Relaxed structures: BiSbSe2Te

In BiSbSe2Te, one Te atom in 7 was replaced by P or I. All runs used one cell of 35 atoms, in which the atoms and the lattice relaxed.

BiSbSe2Te (R3m), relaxed in r2SCAN+D3(BJ):
{"group": "R3m", "cell": {"a": 4.174, "c": 29.668}, "sites": [["Bi", "3a", 0, 0, 0.5964], ["Sb", "3a", 0, 0, 0.404], ["Se", "3a", 0, 0, 0.2112], ["Se", "3a", 0, 0, 0.7862], ["Te", "3a", 0, 0, 0.0023]]}

BiSbSe2Te (R3m), relaxed in rVV10:
{"group": "R3m", "cell": {"a": 4.274, "c": 29.382}, "sites": [["Bi", "3a", 0, 0, 0.4056], ["Sb", "3a", 0, 0, 0.594], ["Se", "3a", 0, 0, 0.2103], ["Se", "3a", 0, 0, 0.7922], ["Te", "3a", 0, 0, 0.998]]}

P substituting for Te in BiSbSe2Te (R3m), 1 in 7, relaxed in r2SCAN+D3(BJ):
{"group": "R3", "cell": {"a": 10.956, "c": 29.801}, "sites": [["Bi", "3a", 0, 0, 0.5971], ["Bi", "9b", 0.0474, 0.2381, 0.263], ["Bi", "9b", 0.1444, 0.7127, 0.5976], ["P", "3a", 0, 0, 0.0118], ["Sb", "3a", 0, 0, 0.4096], ["Sb", "9b", 0.0437, 0.2178, 0.0627], ["Sb", "9b", 0.1401, 0.7177, 0.4061], ["Se", "3a", 0, 0, 0.2106], ["Se", "3a", 0, 0, 0.7878], ["Se", "9b", 0.0478, 0.2392, 0.8772], ["Se", "9b", 0.0556, 0.2358, 0.4548], ["Se", "9b", 0.1335, 0.7066, 0.2124], ["Se", "9b", 0.1457, 0.7126, 0.7846], ["Te", "9b", 0.048, 0.2379, 0.6679], ["Te", "9b", 0.1425, 0.7146, 0.0015]]}

P substituting for Te in BiSbSe2Te (R3m), 1 in 7, relaxed in rVV10:
{"group": "R3", "cell": {"a": 11.224, "c": 29.479}, "sites": [["Bi", "3a", 0, 0, 0.4054], ["Bi", "9b", 0.0457, 0.8112, 0.0702], ["Bi", "9b", 0.1427, 0.4281, 0.4058], ["P", "3a", 0, 0, 0.9889], ["Sb", "3a", 0, 0, 0.5885], ["Sb", "9b", 0.0513, 0.8075, 0.2585], ["Sb", "9b", 0.1593, 0.4488, 0.6022], ["Se", "3a", 0, 0, 0.2088], ["Se", "3a", 0, 0, 0.7929], ["Se", "9b", 0.0407, 0.8005, 0.4578], ["Se", "9b", 0.046, 0.8119, 0.8786], ["Se", "9b", 0.1423, 0.4283, 0.7923], ["Se", "9b", 0.1481, 0.4301, 0.2089], ["Te", "9b", 0.0478, 0.8097, 0.6652], ["Te", "9b", 0.1437, 0.4294, 0.9989]]}

I substituting for Te in BiSbSe2Te (R3m), 1 in 7, relaxed in r2SCAN+D3(BJ):
{"group": "R3", "cell": {"a": 11.133, "c": 29.579}, "sites": [["Bi", "3a", 0, 0, 0.6007], ["Bi", "9b", 0.0473, 0.2367, 0.264], ["Bi", "9b", 0.1392, 0.7164, 0.5923], ["I", "3a", 0, 0, 0.0002], ["Sb", "3a", 0, 0, 0.3997], ["Sb", "9b", 0.0522, 0.2468, 0.0756], ["Sb", "9b", 0.1434, 0.7113, 0.4027], ["Se", "3a", 0, 0, 0.2123], ["Se", "3a", 0, 0, 0.7847], ["Se", "9b", 0.044, 0.2361, 0.4524], ["Se", "9b", 0.0475, 0.2403, 0.8773], ["Se", "9b", 0.139, 0.7154, 0.7871], ["Se", "9b", 0.1451, 0.7146, 0.2118], ["Te", "9b", 0.0501, 0.2411, 0.669], ["Te", "9b", 0.1422, 0.7153, 0.002]]}

I substituting for Te in BiSbSe2Te (R3m), 1 in 7, relaxed in rVV10:
{"group": "R3", "cell": {"a": 11.39, "c": 29.308}, "sites": [["Bi", "3a", 0, 0, 0.4019], ["Bi", "9b", 0.0498, 0.8057, 0.0759], ["Bi", "9b", 0.1436, 0.4303, 0.4046], ["I", "3a", 0, 0, 0.9995], ["Sb", "3a", 0, 0, 0.5979], ["Sb", "9b", 0.0447, 0.8099, 0.2619], ["Sb", "9b", 0.1382, 0.4205, 0.5896], ["Se", "3a", 0, 0, 0.2116], ["Se", "3a", 0, 0, 0.7912], ["Se", "9b", 0.0478, 0.8113, 0.4582], ["Se", "9b", 0.0488, 0.8072, 0.8762], ["Se", "9b", 0.1413, 0.4269, 0.7925], ["Se", "9b", 0.1417, 0.43, 0.2108], ["Te", "9b", 0.0485, 0.809, 0.6649], ["Te", "9b", 0.1425, 0.4261, 0.9979]]}
